Hexagonal WCoGe from first principles

This crystal was modelled from NbCoGe (P63mc) by replacing Nb by W.

Structure relaxed by PBEsol in our DFT code. Relaxed separately: the hybrid HSE06 (our DFT code).

Computing times, on virtual CPUs of a shared AMD EPYC server
Method | k-points | One run
PBEsol (our DFT code) | 12×12×7 | 41 s on 1 CPU
r2SCAN (our DFT code) | 12×12×7 | 49 s on 1 CPU
HSE06 (our DFT code) | 10×10×6 | 47 s on 6 CPUs
HSE12s+SOC (our DFT code) | 10×10×6 | 4.9 min on 16 CPUs
PBEsol+DMFT (w2dynamics) | 16×16×10 | not given
One run is the wall time to compute the 6-atom cell from scratch, at fixed geometry with those k-points, plus any analysis of its bands, orbitals and charges, which differs between methods. DMFT's k-points and times are for primitive cells, which can have fewer atoms, and one run covers its bands and all the iterations of its loop.

The properties listed below are for a state with no moment on Co. The plasma energy is the unscreened one, from the bands' slopes on the Fermi surface, which was sampled on a fine grid of its own, and not on the k-mesh. It is not the plasmon's energy, which is shifted by transitions between bands. Among metals that have been measured, Drude fits to optical data mostly come within 10% of such values for simple and noble metals. They are up to about 40% lower for transition metals and their compounds, and lower still for strongly correlated ones. The mean over directions is a root mean square. Spin-orbit coupling can matter with W: in tests on metals with 5d elements, it lowered the plasma energy by 5% typically and 17% at most. The product ρλ of resistivity and mean free path follows from the Fermi surface alone, which was sampled on a fine grid of its own, and not on the k-mesh. It assumes one mean free path λ for all electrons, and gives neither ρ nor λ by itself. The smaller it is, the less resistivity a thin film's or wire's surfaces add. As a guide to real films it is rough: among metals that have been measured, fits to resistivity against thickness match it for some, and are larger for most, at times tenfold. The mean over directions is a harmonic one. Spin-orbit coupling can matter with W: in tests on W and Pt, it raised ρλ by 10 to 25%. HSE06 tends to make a metal's bands too wide and its moments too large, so a GGA is often nearer to measurement.

Property | PBEsol | HSE06
Formation energy (eV/atom) | −0.013 | 0.273
Volume per atom (Å³) | 13.28 | 13.44
Drude plasma energy (mean over directions), in eV | 3.28 | n/a
Resistivity times mean free path, ρλ (mean over directions), in 10⁻¹⁶ Ω m² | 11.8 | n/a

It has no band gap in PBEsol, and the states at the Fermi level are mainly W d and Co d. It has none in HSE06 or HSE12s+SOC either. SOGGA11 in the program VASP disagrees on the volume per atom, giving 14.41 Å³. Dynamical mean-field theory (PBEsol+DMFT in w2dynamics; U = 7.3 eV and J = 0.88 eV on Co d) describes the paramagnet at 600 K. Such results depend on U and J. The paramagnet is a Fermi liquid. It has a mass enhancement of 1.2 and no large unscreened d moment.

At 0 K, PBEsol finds no imaginary vibration in a supercell of 192 atoms.

The crystal is hexagonal (P63mc). Its primitive cell in extended XYZ format, in Å:
6
Lattice="4.0704 0 0 -2.0352 3.5251 0 0 0 5.5529" pbc="T T T"
Co 0 2.35 0.936
Co 2.035 1.175 3.712
Ge 0 2.35 4.116
Ge 2.035 1.175 1.339
W 0 0 5.522
W 0 0 2.745